Relaxed structures: ScBi3S6

In ScBi3S6, one S atom in 24 (site 2 of 2) was replaced by P, As or Se. All runs used one cell of 40 atoms, in which the atoms and the lattice relaxed.

ScBi3S6 (R-3), relaxed in HSE06:
{"group": "R-3", "cell": {"a": 11.919, "c": 12.926}, "sites": [["Bi", "18f", 0.0584, 0.2614, 0.1993], ["S", "18f", 0.0311, 0.1876, 0.8809], ["S", "18f", 0.0368, 0.2002, 0.3964], ["Sc", "3a", 0, 0, 0], ["Sc", "3b", 0, 0, 0.5]]}

P substituting for S (site 2 of 2) in ScBi3S6 (R-3), 1 in 24, spin-polarized, relaxed in HSE06:
40
Lattice="-5.973 3.4252 -8.7515 0.0366 6.8091 8.7134 5.9506 3.4546 -8.7265" pbc="T T T"
S -1.269 5.083 -12.304
S 2.173 6.64 -12.335
S -0.851 8.904 -12.276
Sc -0.031 6.86 -10.978
S 0.695 4.805 -9.58
S -2.137 7.286 -9.565
S 1.453 8.469 -9.562
Sc 0.04 13.637 -8.663
S -4.654 5.031 -7.188
S 0.78 11.717 -7.191
S 3.949 3.761 -7.099
Bi 0.84 4.087 -6.998
Bi -2.789 7.51 -7.008
Bi 1.987 8.898 -6.981
Bi -3.164 2.893 -6.175
Bi 5.047 6.071 -6.067
Bi -1.79 11.55 -6.083
S -1.265 5.176 -5.922
S 2.071 6.51 -5.908
S -0.756 8.736 -5.911
Sc 0.011 6.807 -4.369
S 1.278 8.436 -2.852
S 0.823 4.93 -2.782
S -2.067 7.059 -2.844
Bi 3.093 10.949 -2.767
Bi 1.71 2.193 -2.655
Bi -5.059 7.688 -2.642
Bi -0.817 9.587 -1.808
Bi -1.992 4.701 -1.736
Bi 2.847 6.234 -1.748
P -0.763 1.859 -1.648
S 4.667 8.81 -1.621
S -3.932 9.933 -1.605
S -1.393 5.128 0.829
S 2.188 6.453 0.845
S -0.73 8.87 0.795
Sc 0.025 6.832 2.191
S -2.174 7.178 3.458
S 1.431 8.55 3.515
S 0.812 4.804 3.565

P substituting for S (site 2 of 2) in ScBi3S6 (R-3), 1 in 24, spin-polarized, relaxed in PBEsol:
40
Lattice="-5.789 3.3463 -8.9282 0.0153 6.6224 8.8917 5.7703 3.353 -8.9135" pbc="T T T"
S 2.131 6.547 -12.563
S -1.225 4.893 -12.513
S -0.914 8.669 -12.527
Sc -0.045 6.682 -11.163
S 0.821 4.707 -9.773
S -2.176 6.96 -9.792
S 1.307 8.389 -9.791
Sc 0.025 13.255 -8.887
S -4.474 4.909 -7.412
S 0.721 11.368 -7.378
S 3.797 3.653 -7.328
Bi -2.754 7.236 -7.167
Bi 0.914 3.985 -7.145
Bi 1.881 8.747 -7.149
Bi -2.987 2.789 -6.299
Bi 4.882 5.992 -6.237
Bi -1.847 11.189 -6.204
S -1.271 5.078 -6.026
S 2.019 6.301 -6.003
S -0.697 8.54 -6.016
Sc 0.007 6.646 -4.472
S 0.735 4.808 -2.857
S -2 6.955 -2.929
S 1.281 8.204 -2.928
Bi 2.904 10.654 -2.786
Bi 1.716 2.174 -2.666
Bi -4.862 7.33 -2.709
Bi -1.879 4.473 -1.791
Bi 2.813 6.164 -1.775
Bi -0.918 9.33 -1.838
P -0.775 1.857 -1.568
S 4.497 8.522 -1.65
S -3.785 9.641 -1.602
S -1.264 4.859 0.844
S -0.861 8.61 0.825
S 2.183 6.415 0.874
Sc 0.009 6.635 2.209
S -2.156 6.882 3.537
S 0.888 4.658 3.593
S 1.292 8.392 3.588

P substituting for S (site 2 of 2) in ScBi3S6 (R-3), 1 in 24, spin-polarized, relaxed in r2SCAN:
40
Lattice="-5.9329 3.4076 -8.8366 0.0283 6.7724 8.803 5.9137 3.4292 -8.8165" pbc="T T T"
S 2.163 6.637 -12.458
S -1.236 5.031 -12.424
S -0.877 8.845 -12.403
Sc -0.037 6.819 -11.071
S 0.744 4.787 -9.667
S -2.15 7.192 -9.657
S 1.404 8.465 -9.655
Sc 0.036 13.554 -8.766
S -4.611 5.013 -7.289
S 0.77 11.635 -7.282
S 3.913 3.732 -7.201
Bi 0.88 4.066 -7.068
Bi -2.788 7.434 -7.083
Bi 1.957 8.884 -7.054
Bi -3.106 2.872 -6.24
Bi 5.006 6.068 -6.141
Bi -1.812 11.458 -6.138
S -1.266 5.156 -5.977
S 2.061 6.459 -5.959
S -0.737 8.695 -5.962
Sc 0.013 6.771 -4.412
S -2.056 7.041 -2.878
S 1.285 8.385 -2.882
S 0.797 4.904 -2.809
Bi 3.032 10.894 -2.783
Bi 1.705 2.194 -2.665
Bi -5.016 7.589 -2.669
Bi -1.967 4.644 -1.758
Bi 2.846 6.237 -1.757
Bi -0.856 9.533 -1.82
P -0.777 1.87 -1.63
S 4.624 8.733 -1.628
S -3.888 9.864 -1.603
S -1.35 5.057 0.832
S -0.782 8.809 0.804
S 2.191 6.467 0.853
Sc 0.019 6.79 2.203
S -2.169 7.109 3.507
S 0.834 4.777 3.598
S 1.389 8.519 3.563

As substituting for S (site 2 of 2) in ScBi3S6 (R-3), 1 in 24, spin-polarized, relaxed in HSE06:
40
Lattice="-5.9869 3.4666 -8.7672 0.0333 6.806 8.6998 5.9474 3.4825 -8.7361" pbc="T T T"
S 2.145 6.689 -12.367
S -1.276 5.119 -12.315
S -0.871 8.961 -12.315
Sc -0.053 6.914 -11.004
S 0.678 4.859 -9.596
S -2.158 7.341 -9.597
S 1.419 8.548 -9.597
Sc 0.049 13.654 -8.656
S -4.652 5.044 -7.178
S 0.78 11.746 -7.203
S 3.96 3.756 -7.084
Bi 0.841 4.127 -7.025
Bi -2.799 7.559 -7.031
Bi 1.989 8.944 -7.007
Bi -3.161 2.91 -6.189
Bi 5.046 6.078 -6.082
Bi -1.828 11.592 -6.097
S -1.263 5.205 -5.944
S 2.074 6.545 -5.942
S -0.762 8.77 -5.937
Sc 0.014 6.837 -4.398
S -2.073 7.123 -2.884
S 1.27 8.456 -2.862
S 0.829 4.954 -2.809
Bi 3.01 11 -2.82
Bi 1.729 2.212 -2.665
Bi -5.088 7.755 -2.672
Bi -2.029 4.776 -1.765
Bi 2.842 6.254 -1.766
Bi -0.843 9.598 -1.831
As -0.805 1.906 -1.576
S 4.667 8.869 -1.643
S -3.939 9.982 -1.627
S -1.403 5.154 0.795
S 2.186 6.45 0.832
S -0.723 8.889 0.763
Sc 0.018 6.843 2.166
S -2.181 7.19 3.429
S 0.8 4.812 3.542
S 1.433 8.559 3.49

As substituting for S (site 2 of 2) in ScBi3S6 (R-3), 1 in 24, spin-polarized, relaxed in PBEsol:
40
Lattice="-5.807 3.3915 -8.9495 -0.0027 6.6031 8.8831 5.7746 3.3696 -8.9368" pbc="T T T"
S 2.099 6.61 -12.623
S -0.944 8.724 -12.578
S -1.224 4.927 -12.538
Sc -0.064 6.74 -11.203
S 0.792 4.769 -9.798
S -2.195 7.02 -9.833
S 1.275 8.471 -9.843
Sc 0.032 13.232 -8.882
S -4.477 4.924 -7.406
S 0.706 11.362 -7.388
S 3.818 3.631 -7.326
Bi 0.921 3.996 -7.179
Bi -2.759 7.271 -7.199
Bi 1.887 8.756 -7.183
Bi -2.977 2.814 -6.322
Bi 4.882 5.987 -6.262
Bi -1.885 11.205 -6.227
S -1.256 5.089 -6.065
S 2.027 6.31 -6.029
S -0.697 8.549 -6.049
Sc 0.011 6.655 -4.5
S -2.037 7.006 -3.018
S 0.731 4.826 -2.862
S 1.258 8.207 -2.932
Bi 2.788 10.69 -2.863
Bi 1.724 2.198 -2.691
Bi -4.909 7.401 -2.75
Bi -0.96 9.348 -1.868
Bi -1.949 4.565 -1.828
Bi 2.807 6.178 -1.792
S 4.488 8.582 -1.696
S -3.806 9.683 -1.619
As -0.811 1.857 -1.506
S -1.281 4.853 0.817
S -0.872 8.602 0.788
S 2.174 6.386 0.863
Sc -0.014 6.624 2.182
S -2.175 6.876 3.513
S 0.879 4.655 3.57
S 1.276 8.388 3.558

As substituting for S (site 2 of 2) in ScBi3S6 (R-3), 1 in 24, spin-polarized, relaxed in r2SCAN:
40
Lattice="-5.9451 3.4506 -8.8503 0.0188 6.7681 8.7895 5.9135 3.4542 -8.829" pbc="T T T"
S 2.136 6.687 -12.493
S -1.243 5.069 -12.435
S -0.894 8.904 -12.441
Sc -0.054 6.875 -11.095
S 0.73 4.843 -9.682
S -2.169 7.246 -9.687
S 1.375 8.546 -9.692
Sc 0.044 13.567 -8.759
S -4.608 5.028 -7.275
S 0.768 11.66 -7.294
S 3.927 3.723 -7.187
Bi 0.885 4.1 -7.094
Bi -2.794 7.479 -7.105
Bi 1.96 8.924 -7.082
Bi -3.099 2.893 -6.254
Bi 5.005 6.075 -6.156
Bi -1.85 11.497 -6.155
S -1.26 5.182 -6
S 2.067 6.49 -5.989
S -0.739 8.725 -5.991
Sc 0.017 6.8 -4.439
S -2.068 7.109 -2.932
S 1.273 8.402 -2.887
S 0.8 4.928 -2.832
Bi 2.945 10.94 -2.839
Bi 1.725 2.216 -2.68
Bi -5.046 7.659 -2.701
Bi -2.016 4.721 -1.787
Bi 2.837 6.255 -1.775
Bi -0.89 9.551 -1.844
S 4.622 8.786 -1.653
As -0.814 1.904 -1.562
S -3.899 9.916 -1.623
S -1.364 5.08 0.801
S 2.184 6.458 0.841
S -0.781 8.826 0.772
Sc 0.005 6.799 2.178
S -2.179 7.12 3.482
S 1.384 8.529 3.535
S 0.818 4.784 3.575

Se substituting for S (site 2 of 2) in ScBi3S6 (R-3), 1 in 24, relaxed in HSE06:
40
Lattice="-5.9727 3.4886 -8.6105 -0.0029 6.8961 8.5837 5.9725 3.4851 -8.6115" pbc="T T T"
S -1.396 5.248 -12.098
S 2.157 6.553 -12.106
S -0.749 9.034 -12.129
Sc 0.001 6.957 -10.772
S 1.405 8.667 -9.453
S 0.749 4.891 -9.419
S -2.166 7.353 -9.443
Sc 0.024 13.805 -8.582
S 0.772 11.884 -7.08
S 3.93 3.767 -7.044
S -4.649 5.066 -7.038
Bi 0.868 4.247 -6.89
Bi -2.765 7.552 -6.893
Bi 1.928 9.048 -6.904
Bi 5.114 6.159 -6.057
Bi -3.186 2.855 -6.032
Bi -1.937 11.735 -6.047
S -1.302 5.321 -5.861
S 2.063 6.619 -5.873
S -0.747 8.878 -5.873
Sc 0.008 6.941 -4.333
S 0.749 5.001 -2.792
S -2.058 7.304 -2.815
S 1.298 8.545 -2.775
Bi 1.945 2.119 -2.573
Bi -5.129 7.7 -2.614
Bi 3.137 10.984 -2.609
Bi -1.943 4.873 -1.762
Bi 2.762 6.324 -1.752
Bi -0.887 9.624 -1.754
S 4.664 8.778 -1.567
S -3.922 10.079 -1.568
Se -0.775 2.034 -1.459
S -1.43 5.251 0.778
S 2.161 6.515 0.797
S -0.739 8.996 0.788
Sc -0.008 6.917 2.125
S 0.73 4.83 3.454
S -2.169 7.288 3.467
S 1.426 8.588 3.469

Se substituting for S (site 2 of 2) in ScBi3S6 (R-3), 1 in 24, relaxed in PBEsol:
40
Lattice="-5.8016 3.392 -8.8284 -0.0072 6.6969 8.8005 5.7999 3.3828 -8.8308" pbc="T T T"
S -1.285 5.002 -12.393
S 2.157 6.495 -12.396
S -0.857 8.766 -12.428
Sc 0.002 6.764 -11.051
S 0.842 4.762 -9.679
S -2.158 7.034 -9.7
S 1.282 8.534 -9.706
Sc 0.026 13.388 -8.794
S 3.803 3.669 -7.264
S -4.49 4.926 -7.257
S 0.731 11.515 -7.272
Bi 0.916 4.042 -7.071
Bi -2.776 7.296 -7.072
Bi 1.885 8.869 -7.073
Bi -3 2.823 -6.175
Bi 4.889 6.047 -6.211
Bi -1.893 11.304 -6.197
S -1.281 5.153 -5.976
S 2.02 6.4 -5.981
S -0.718 8.636 -5.985
Sc 0.009 6.734 -4.442
S 0.714 4.831 -2.896
S -2.029 7.117 -2.949
S 1.276 8.298 -2.879
Bi 1.885 2.166 -2.65
Bi -4.914 7.427 -2.685
Bi 2.97 10.639 -2.677
Bi -1.914 4.672 -1.802
Bi 2.77 6.177 -1.794
Bi -0.937 9.427 -1.803
S 4.496 8.519 -1.571
S -3.805 9.778 -1.578
Se -0.738 1.984 -1.44
S -1.319 4.989 0.822
S 2.152 6.429 0.831
S -0.849 8.724 0.814
Sc -0.014 6.717 2.176
S 0.836 4.701 3.523
S -2.161 6.964 3.543
S 1.299 8.453 3.533

Se substituting for S (site 2 of 2) in ScBi3S6 (R-3), 1 in 24, relaxed in r2SCAN:
40
Lattice="-5.9352 3.4677 -8.7097 -0.0041 6.8561 8.6838 5.9363 3.4637 -8.7118" pbc="T T T"
S -0.787 8.971 -12.275
S -1.357 5.185 -12.245
S 2.16 6.56 -12.25
Sc 0.003 6.915 -10.9
S 1.366 8.649 -9.56
S 0.784 4.871 -9.526
S -2.164 7.267 -9.548
Sc 0.026 13.719 -8.678
S 0.767 11.805 -7.169
S 3.899 3.746 -7.138
S -4.613 5.04 -7.13
Bi 0.893 4.188 -6.97
Bi -2.785 7.491 -6.972
Bi 1.924 9.031 -6.981
Bi -3.131 2.864 -6.097
Bi 5.047 6.145 -6.123
Bi -1.924 11.626 -6.116
S -1.297 5.278 -5.913
S 2.062 6.576 -5.926
S -0.745 8.83 -5.928
Sc 0.01 6.897 -4.384
S -2.057 7.264 -2.868
S 0.75 4.962 -2.839
S 1.294 8.499 -2.819
Bi 1.93 2.151 -2.607
Bi -5.063 7.636 -2.644
Bi 3.088 10.897 -2.639
Bi -1.94 4.814 -1.782
Bi 2.781 6.3 -1.771
Bi -0.913 9.598 -1.775
S 4.628 8.719 -1.569
S -3.891 10.02 -1.572
Se -0.769 2.023 -1.461
S -1.394 5.192 0.785
S 2.16 6.513 0.802
S -0.776 8.935 0.792
Sc -0.01 6.877 2.151
S 0.769 4.812 3.498
S -2.169 7.201 3.513
S 1.384 8.573 3.51
